Relaxed structures: SrTiO3

In SrTiO3, one Sr atom in 8 was replaced by Ru, Ce or Re. All runs used one cell of 40 atoms, in which the atoms and the lattice relaxed.

SrTiO3 (I4/mcm), relaxed in HSEsol:
{"group": "I4/mcm", "cell": {"a": 5.458, "c": 7.741}, "sites": [["O", "4a", 0, 0, 0.25], ["O", "8h", 0.2339, 0.2661, 0.5], ["Sr", "4b", 0, 0.5, 0.25], ["Ti", "4c", 0, 0, 0]]}

Ru substituting for Sr in SrTiO3 (I4/mcm), 1 in 8, spin-polarized, relaxed in PBEsol:
{"group": "I-4m2", "cell": {"a": 7.701, "c": 15.659}, "sites": [["O", "8g", 0.2429, 0.2429, 0.5], ["O", "8h", 0.2464, 0.2536, 0.75], ["O", "8i", 0, 0.2094, 0.1207], ["O", "8i", 0, 0.2101, 0.6255], ["O", "8i", 0, 0.2848, 0.8755], ["O", "8i", 0, 0.302, 0.3661], ["Ru", "2c", 0, 0.5, 0.25], ["Sr", "2a", 0, 0, 0], ["Sr", "2b", 0, 0, 0.5], ["Sr", "2d", 0, 0.5, 0.75], ["Sr", "4e", 0, 0, 0.2491], ["Sr", "4f", 0, 0.5, 0.0005], ["Ti", "16j", 0.2482, 0.2504, 0.1259]]}

Ru substituting for Sr in SrTiO3 (I4/mcm), 1 in 8, spin-polarized, relaxed in r2SCAN:
{"group": "I-4m2", "cell": {"a": 7.745, "c": 15.71}, "sites": [["O", "8g", 0.2443, 0.2443, 0.5], ["O", "8h", 0.2486, 0.2514, 0.75], ["O", "8i", 0, 0.2136, 0.1213], ["O", "8i", 0, 0.215, 0.6257], ["O", "8i", 0, 0.2808, 0.875], ["O", "8i", 0, 0.2956, 0.3685], ["Ru", "2c", 0, 0.5, 0.25], ["Sr", "2a", 0, 0, 0], ["Sr", "2b", 0, 0, 0.5], ["Sr", "2d", 0, 0.5, 0.75], ["Sr", "4e", 0, 0, 0.2492], ["Sr", "4f", 0, 0.5, 0], ["Ti", "16j", 0.2481, 0.2505, 0.1258]]}

Ru substituting for Sr in SrTiO3 (I4/mcm), 1 in 8, spin-polarized, relaxed in HSEsol:
{"group": "I-4m2", "cell": {"a": 7.661, "c": 15.537}, "sites": [["O", "8g", 0.2444, 0.2444, 0.5], ["O", "8h", 0.2491, 0.2509, 0.75], ["O", "8i", 0, 0.2138, 0.1214], ["O", "8i", 0, 0.2154, 0.6257], ["O", "8i", 0, 0.2806, 0.8749], ["O", "8i", 0, 0.2952, 0.3688], ["Ru", "2c", 0, 0.5, 0.25], ["Sr", "2a", 0, 0, 0], ["Sr", "2b", 0, 0, 0.5], ["Sr", "2d", 0, 0.5, 0.75], ["Sr", "4e", 0, 0, 0.2492], ["Sr", "4f", 0, 0.5, 0.5001], ["Ti", "16j", 0.2481, 0.2506, 0.1258]]}

Ru substituting for Sr in SrTiO3 (I4/mcm), 1 in 8, spin-polarized, relaxed in HSE06:
{"group": "I-4m2", "cell": {"a": 7.728, "c": 15.644}, "sites": [["O", "8g", 0.2449, 0.2449, 0.5], ["O", "8h", 0.2495, 0.2505, 0.75], ["O", "8i", 0, 0.2158, 0.1216], ["O", "8i", 0, 0.2175, 0.6258], ["O", "8i", 0, 0.2788, 0.8748], ["O", "8i", 0, 0.2923, 0.3695], ["Ru", "2c", 0, 0.5, 0.25], ["Sr", "2a", 0, 0, 0], ["Sr", "2b", 0, 0, 0.5], ["Sr", "2d", 0, 0.5, 0.75], ["Sr", "4e", 0, 0, 0.2494], ["Sr", "4f", 0, 0.5, 0.5002], ["Ti", "16j", 0.2481, 0.2505, 0.1257]]}

Ce substituting for Sr in SrTiO3 (I4/mcm), 1 in 8, spin-polarized, relaxed in PBEsol:
{"group": "I-4m2", "cell": {"a": 7.746, "c": 15.645}, "sites": [["Ce", "2c", 0, 0.5, 0.25], ["O", "8g", 0.2469, 0.2469, 0.5], ["O", "8h", 0.2412, 0.2588, 0.25], ["O", "8i", 0, 0.2188, 0.6272], ["O", "8i", 0, 0.2216, 0.1241], ["O", "8i", 0, 0.2783, 0.8731], ["O", "8i", 0, 0.2892, 0.3719], ["Sr", "2a", 0, 0, 0], ["Sr", "2b", 0, 0, 0.5], ["Sr", "2d", 0, 0.5, 0.75], ["Sr", "4e", 0, 0, 0.2488], ["Sr", "4f", 0, 0.5, 0.5007], ["Ti", "16j", 0.2497, 0.2499, 0.1249]]}

Ce substituting for Sr in SrTiO3 (I4/mcm), 1 in 8, spin-polarized, relaxed in r2SCAN:
{"group": "I-4m2", "cell": {"a": 7.793, "c": 15.695}, "sites": [["Ce", "2c", 0, 0.5, 0.25], ["O", "8g", 0.2478, 0.2478, 0.5], ["O", "8h", 0.2432, 0.2568, 0.25], ["O", "8i", 0, 0.2241, 0.6266], ["O", "8i", 0, 0.227, 0.1247], ["O", "8i", 0, 0.2735, 0.8736], ["O", "8i", 0, 0.2822, 0.3723], ["Sr", "2a", 0, 0, 0], ["Sr", "2b", 0, 0, 0.5], ["Sr", "2d", 0, 0.5, 0.75], ["Sr", "4e", 0, 0, 0.2492], ["Sr", "4f", 0, 0.5, 0.5004], ["Ti", "16j", 0.2496, 0.2501, 0.8752]]}

Re substituting for Sr in SrTiO3 (I4/mcm), 1 in 8, spin-polarized, relaxed in PBEsol:
{"group": "I-4m2", "cell": {"a": 7.733, "c": 15.55}, "sites": [["O", "8g", 0.2371, 0.2371, 0.5], ["O", "8h", 0.2306, 0.2694, 0.75], ["O", "8i", 0, 0.2016, 0.6251], ["O", "8i", 0, 0.2088, 0.1215], ["O", "8i", 0, 0.2883, 0.8809], ["O", "8i", 0, 0.3246, 0.3452], ["Re", "2c", 0, 0.5, 0.25], ["Sr", "2a", 0, 0, 0], ["Sr", "2b", 0, 0, 0.5], ["Sr", "2d", 0, 0.5, 0.75], ["Sr", "4e", 0, 0, 0.2491], ["Sr", "4f", 0, 0.5, 0.0054], ["Ti", "16j", 0.2445, 0.2515, 0.8729]]}
